Relaxed structures: ZnTe

Biaxial strain was applied to ZnTe in the (110) plane. Positive strain is tensile. The atoms and the rest of the lattice relaxed, so that the only stress is the imposed one.

ZnTe (F-43m), -1% biaxial strain in the (110) plane, relaxed in PBE (VASP):
{"group": "Imm2", "cell": {"a": 4.326, "b": 4.401, "c": 6.118}, "sites": [["Te", "2b", 0, 0.5, 0.7486], ["Zn", "2a", 0, 0, 0.5014]]}

ZnTe (F-43m), -2% biaxial strain in the (110) plane, relaxed in PBE (VASP):
{"group": "Imm2", "cell": {"a": 4.283, "b": 4.434, "c": 6.056}, "sites": [["Te", "2b", 0, 0.5, 0.747], ["Zn", "2a", 0, 0, 0.503]]}

ZnTe (F-43m), -3% biaxial strain in the (110) plane, relaxed in PBE (VASP):
{"group": "Imm2", "cell": {"a": 4.239, "b": 4.47, "c": 5.995}, "sites": [["Te", "2b", 0, 0.5, 0.7453], ["Zn", "2a", 0, 0, 0.5047]]}

ZnTe (F-43m), -3% biaxial strain in the (110) plane, other dimensions held, relaxed in PBE (VASP):
{"group": "Imm2", "cell": {"a": 4.239, "b": 4.37, "c": 5.995}, "sites": [["Te", "2b", 0, 0.5, 0.7472], ["Zn", "2a", 0, 0, 0.5028]]}
